Trigonal Ti5Se6Te4 from first principles

This crystal was modelled from Pt5Se6Te4 (P-3m1; itself made from PtSe2 by substitution) by replacing Pt by Ti.

Structure relaxed by r2SCAN+rVV10 in a DFT program. Also run on that structure: the hybrid HSE06 and the hybrid HISS. Relaxed separately: rVV10.

Computing times, on virtual CPUs of a shared Intel Xeon server
Method | k-points | One run
r2SCAN+rVV10 | 9×9×1 | 53 s on 2 CPUs
rVV10 | 9×9×1 | 50 s on 1 CPU
r2SCAN | 9×9×1 | 96 s on 2 CPUs
HSE06 | 9×9×1 | 82 s on 8 CPUs
HISS | 9×9×1 | 1.8 min on 8 CPUs
One run is the wall time to compute the 15-atom cell from scratch, at fixed geometry with those k-points, plus any analysis of its bands, orbitals and charges, which differs between methods.

The cell's proportions changed by 32% as it relaxed. HSE06 tends to make a metal's bands too wide and its moments too large, so a GGA is often nearer to measurement. HISS tends to make a metal's bands too wide and its moments too large, so a GGA is often nearer to measurement. HISS is a doubly range-separated hybrid on PBE, with exact exchange only at middle range. The density of states is a broadened average over interpolated bands, and can be 20% or more from the value at the Fermi level itself.

data_Ti5Se6Te4
_symmetry_space_group_name_H-M 'P-3m1'
_symmetry_Int_Tables_number 164
_cell_length_a 3.631
_cell_length_b 3.631
_cell_length_c 31.852
_cell_angle_alpha 90
_cell_angle_beta 90
_cell_angle_gamma 120
loop_
_atom_site_label
_atom_site_fract_x
_atom_site_fract_y
_atom_site_fract_z
Se1 0.3333 0.6667 0.1574
Se2 0.6667 0.3333 0.2522
Se3 0.3333 0.6667 0.3455
Te1 0.6667 0.3333 0.0558
Te2 0.6667 0.3333 0.4445
Ti1 0 0 0.2988
Ti2 0 0 0.1133
Ti3 0 0 0.5

At 0 K, rVV10 finds no imaginary vibration at the zone centre.

Property | Method and value
Formation energy (eV/atom) | r2SCAN+rVV10 gives −1.115, rVV10 gives −0.902
Volume per atom (Å³) | r2SCAN+rVV10 gives 24.25, rVV10 gives 24.76
Bulk modulus (GPa) | r2SCAN+rVV10 gives 33, rVV10 gives 35
Density of states within 0.4 eV of E_F (states/eV per atom) | r2SCAN+rVV10 gives 0.42, HSE06 gives 0.29, rVV10 gives 0.53, HISS gives 0.25
Shear modulus (GPa) | r2SCAN+rVV10 gives 22, rVV10 gives 19
Highest phonon at Γ (cm⁻¹) | rVV10 gives 287

It has no band gap in r2SCAN+rVV10, and the states at the Fermi level are mainly Ti d. It has none in HSE06 or HISS either.